Relaxed structures: CaO

The amount of Sc in CaO was varied, by putting it in place of one Ca atom in cells of 54, 32 and 16 atoms. In each cell the atoms and the lattice relaxed.

Sc substituting for Ca in CaO (Fm-3m), 3.7% Sc, relaxed in r2SCAN (our DFT code):
{"group": "Fm-3m", "cell": {"a": 14.334}, "sites": [["Ca", "24e", 0, 0, 0.3336], ["Ca", "32f", 0.1668, 0.1668, 0.3332], ["Ca", "48h", 0, 0.1664, 0.1664], ["O", "4b", 0, 0, 0.5], ["O", "24e", 0, 0, 0.1553], ["O", "32f", 0.1664, 0.1664, 0.1664], ["O", "48i", 0, 0.1663, 0.3337], ["Sc", "4a", 0, 0, 0]]}

Sc substituting for Ca in CaO (Fm-3m), 3.7% Sc, relaxed in PBEsol (our DFT code):
{"group": "Fm-3m", "cell": {"a": 14.249}, "sites": [["Ca", "24e", 0, 0, 0.3336], ["Ca", "32f", 0.1668, 0.1668, 0.3332], ["Ca", "48h", 0, 0.1664, 0.1664], ["O", "4b", 0, 0, 0.5], ["O", "24e", 0, 0, 0.155], ["O", "32f", 0.1664, 0.1664, 0.1664], ["O", "48i", 0, 0.1663, 0.3337], ["Sc", "4a", 0, 0, 0]]}

Sc substituting for Ca in CaO (Fm-3m), 6.25% Sc, spin-polarized, relaxed in r2SCAN (our DFT code):
{"group": "Im-3m", "cell": {"a": 9.535}, "sites": [["Ca", "6b", 0, 0, 0.5], ["Ca", "24h", 0, 0.2493, 0.2493], ["O", "8c", 0.25, 0.25, 0.25], ["O", "12d", 0, 0.25, 0.5], ["O", "12e", 0, 0, 0.235], ["Sc", "2a", 0, 0, 0]]}

Sc substituting for Ca in CaO (Fm-3m), 6.25% Sc, spin-polarized, relaxed in PBEsol (our DFT code):
{"group": "Im-3m", "cell": {"a": 9.477}, "sites": [["Ca", "6b", 0, 0, 0.5], ["Ca", "24h", 0, 0.2493, 0.2493], ["O", "8c", 0.25, 0.25, 0.25], ["O", "12d", 0, 0.25, 0.5], ["O", "12e", 0, 0, 0.2344], ["Sc", "2a", 0, 0, 0]]}

Sc substituting for Ca in CaO (Fm-3m), 12.5% Sc, spin-polarized, relaxed in r2SCAN (our DFT code):
{"group": "Fm-3m", "cell": {"a": 9.477}, "sites": [["Ca", "4b", 0, 0, 0.5], ["Ca", "24d", 0, 0.25, 0.25], ["O", "8c", 0.25, 0.25, 0.25], ["O", "24e", 0, 0, 0.2387], ["Sc", "4a", 0, 0, 0]]}

Sc substituting for Ca in CaO (Fm-3m), 12.5% Sc, spin-polarized, relaxed in PBEsol (our DFT code):
{"group": "Fm-3m", "cell": {"a": 9.418}, "sites": [["Ca", "4b", 0, 0, 0.5], ["Ca", "24d", 0, 0.25, 0.25], ["O", "8c", 0.25, 0.25, 0.25], ["O", "24e", 0, 0, 0.2383], ["Sc", "4a", 0, 0, 0]]}

Sc substituting for Ca in CaO (Fm-3m), 12.5% Sc, spin-polarized, relaxed in WC (Quantum ESPRESSO):
{"group": "Fm-3m", "cell": {"a": 9.426}, "sites": [["Ca", "4b", 0, 0, 0.5], ["Ca", "24d", 0, 0.25, 0.25], ["O", "8c", 0.25, 0.25, 0.25], ["O", "24e", 0, 0, 0.2383], ["Sc", "4a", 0, 0, 0]]}
